Relaxed structures: Ca2Au3Zn6

One point defect at a time was put into Ca2Au3Zn6: Ca vacancy; Ca-on-Zn antisite (8-fold site); Au vacancy. The perfect cell has 33 atoms. Its lattice was held, and the atoms relaxed.

A neutral Ca vacancy in Ca2Au3Zn6 (P31m), 33-atom cell, relaxed in r2SCAN:
{"group": "R3", "cell": {"a": 13.361, "c": 12.319}, "sites": [["Au", "9b", 0.2006, 0.07, 0.5001], ["Au", "9b", 0.2015, 0.0706, 0.165], ["Au", "9b", 0.2021, 0.072, 0.8343], ["Ca", "3a", 0, 0, 0.0014], ["Ca", "3a", 0, 0, 0.666], ["Ca", "9b", 0.0001, 0.3329, 0.6666], ["Zn", "9b", 0.0902, 0.5735, 0.832], ["Zn", "9b", 0.0907, 0.5735, 0.5012], ["Zn", "9b", 0.0914, 0.5752, 0.1673], ["Zn", "9b", 0.123, 0.7248, 0.667], ["Zn", "9b", 0.1262, 0.7285, 0.3335], ["Zn", "9b", 0.1304, 0.7224, 0.9993]]}

A neutral Ca vacancy in Ca2Au3Zn6 (P31m), 33-atom cell, relaxed in PBEsol:
{"group": "R3", "cell": {"a": 13.25, "c": 12.248}, "sites": [["Au", "9b", 0.1985, 0.0675, 0.1666], ["Au", "9b", 0.1994, 0.0683, 0.8317], ["Au", "9b", 0.201, 0.0701, 0.5012], ["Ca", "3a", 0, 0, 0.3335], ["Ca", "3a", 0, 0, 0.6674], ["Ca", "9b", 0.0002, 0.333, 0.3333], ["Zn", "9b", 0.0878, 0.5743, 0.4979], ["Zn", "9b", 0.0886, 0.5745, 0.1678], ["Zn", "9b", 0.0896, 0.5767, 0.8347], ["Zn", "9b", 0.1235, 0.7253, 0.3339], ["Zn", "9b", 0.1273, 0.7295, 0.0001], ["Zn", "9b", 0.1316, 0.7226, 0.6659]]}

A neutral Ca-on-Zn antisite (8-fold site) in Ca2Au3Zn6 (P31m), 33-atom cell, relaxed in r2SCAN:
33
Lattice="3.8569 -6.6804 -4.1064 -7.7139 0 -4.1064 3.8569 6.6804 -4.1064" pbc="T T T"
Au -1.412 -2.511 -10.204
Au -1.412 2.511 -10.204
Ca 1.206 0 -8.712
Ca 0.058 -4.266 -8.227
Ca 4.012 -2.186 -8.165
Ca 4.012 2.186 -8.165
Ca 0.058 4.266 -8.227
Zn -1.234 -1.25 -7.978
Zn -1.234 1.25 -7.978
Zn -2.699 -4.641 -6.818
Zn -2.699 4.641 -6.818
Au 2.319 -3.949 -6.185
Au 2.924 0 -6.242
Zn 5.516 0 -6.152
Au 2.319 3.949 -6.185
Au -4.533 0 -6.092
Zn 0.991 -1.753 -6.029
Zn 0.991 1.753 -6.029
Au -1.47 -2.688 -5.923
Au -1.47 2.688 -5.923
Zn -2.021 0 -5.784
Zn 3.109 -5.427 -4.166
Zn -6.253 0 -4.208
Zn 3.109 5.427 -4.166
Ca 3.658 -2.214 -4.138
Ca 3.658 2.214 -4.138
Zn 1.514 0 -3.954
Zn -0.6 -1.28 -3.948
Zn -0.6 1.28 -3.948
Au -4.447 0 -2.387
Zn 1.151 -1.922 -1.96
Zn -1.957 0 -1.987
Zn 1.151 1.922 -1.96

A neutral Ca-on-Zn antisite (8-fold site) in Ca2Au3Zn6 (P31m), 33-atom cell, relaxed in PBEsol:
33
Lattice="3.825 -6.6251 -4.0826 -7.65 0 -4.0826 3.825 6.6251 -4.0826" pbc="T T T"
Au -1.382 -2.485 -10.149
Au -1.382 2.485 -10.149
Ca 1.2 0 -8.625
Ca 0.037 -4.239 -8.177
Ca 0.037 4.239 -8.177
Ca 3.986 -2.16 -8.111
Ca 3.986 2.16 -8.111
Zn -1.225 -1.251 -7.911
Zn -1.225 1.251 -7.911
Zn -2.676 -4.648 -6.783
Zn -2.676 4.648 -6.783
Au 2.265 -3.878 -6.163
Au 2.926 0 -6.184
Au 2.265 3.878 -6.163
Au -4.428 0 -6.081
Zn 5.503 0 -6.118
Zn 0.948 -1.69 -5.983
Zn 0.948 1.69 -5.983
Au -1.474 -2.696 -5.861
Au -1.474 2.696 -5.861
Zn -1.937 0 -5.72
Zn -6.201 0 -4.26
Zn 3.075 -5.375 -4.181
Zn 3.075 5.375 -4.181
Ca 3.637 -2.214 -4.121
Ca 3.637 2.214 -4.121
Zn -0.591 -1.281 -3.896
Zn 1.519 0 -3.911
Zn -0.591 1.281 -3.896
Au -4.453 0 -2.384
Zn 1.146 -1.914 -1.966
Zn -1.972 0 -1.994
Zn 1.146 1.914 -1.966

A neutral Au vacancy in Ca2Au3Zn6 (P31m), 33-atom cell, relaxed in r2SCAN:
32
Lattice="3.8569 -6.6804 -4.1064 -7.7139 0 -4.1064 3.8569 6.6804 -4.1064" pbc="T T T"
Au -1.544 -2.65 -10.259
Au -1.544 2.65 -10.259
Zn 1.504 0 -8.412
Ca 3.828 -2.237 -8.213
Zn -0.72 -1.256 -8.236
Zn -0.72 1.256 -8.236
Ca 3.828 2.237 -8.213
Au 2.973 0 -6.259
Zn -2.773 -4.881 -6.154
Au -1.512 -2.643 -6.186
Zn 1.059 -1.848 -6.176
Zn -2.146 0 -6.179
Zn 5.554 0 -6.176
Zn 1.059 1.848 -6.176
Au -1.512 2.643 -6.186
Zn -2.773 4.881 -6.154
Au 2.303 -4.089 -6.144
Au -4.717 0 -6.064
Au 2.303 4.089 -6.144
Zn 3.144 -5.414 -4.059
Ca -3.854 -2.221 -4.107
Ca 3.832 -2.196 -4.104
Zn -0.727 -1.263 -4.133
Zn 1.476 0 -4.102
Zn -0.727 1.263 -4.133
Ca -3.854 2.221 -4.107
Ca 3.832 2.196 -4.104
Zn 3.144 5.414 -4.059
Zn -6.206 0 -3.91
Zn 1.034 -1.807 -2.027
Zn -1.928 0 -2.037
Zn 1.034 1.807 -2.027

A neutral Au vacancy in Ca2Au3Zn6 (P31m), 33-atom cell, relaxed in PBEsol:
32
Lattice="3.825 -6.6251 -4.0826 -7.65 0 -4.0826 3.825 6.6251 -4.0826" pbc="T T T"
Au -1.539 -2.65 -10.201
Au -1.539 2.65 -10.201
Zn 1.508 0 -8.35
Ca 3.798 -2.218 -8.166
Zn -0.714 -1.253 -8.189
Zn -0.714 1.253 -8.189
Ca 3.798 2.218 -8.166
Zn 1.035 -1.803 -6.15
Au 2.979 0 -6.21
Zn 1.035 1.803 -6.15
Zn -2.764 -4.863 -6.117
Au 2.276 -4.035 -6.109
Au -1.511 -2.637 -6.148
Zn -2.09 0 -6.148
Zn 5.546 0 -6.132
Au -1.511 2.637 -6.148
Au 2.276 4.035 -6.109
Zn -2.764 4.863 -6.117
Au -4.649 0 -6.04
Ca -3.823 -2.202 -4.08
Ca 3.805 -2.181 -4.083
Zn -0.726 -1.259 -4.104
Zn 1.471 0 -4.08
Zn -0.726 1.259 -4.104
Ca -3.823 2.202 -4.08
Ca 3.805 2.181 -4.083
Zn 3.114 -5.363 -4.039
Zn 3.114 5.363 -4.039
Zn -6.14 0 -3.9
Zn 1.012 -1.761 -2.011
Zn -1.941 0 -2.022
Zn 1.012 1.761 -2.011
